Relaxed structures: ScBi

In ScBi, every Bi atom was replaced by P, As or Sb. Each began in the structure of ScBi, and the atoms and the lattice relaxed within its symmetry.

ScSb (Fm-3m), held on the lattice of ScBi, relaxed in PBEsol (Quantum ESPRESSO):
{"group": "Fm-3m", "cell": {"a": 5.941}, "sites": [["Sb", "4a", 0, 0, 0], ["Sc", "4b", 0, 0, 0.5]]}
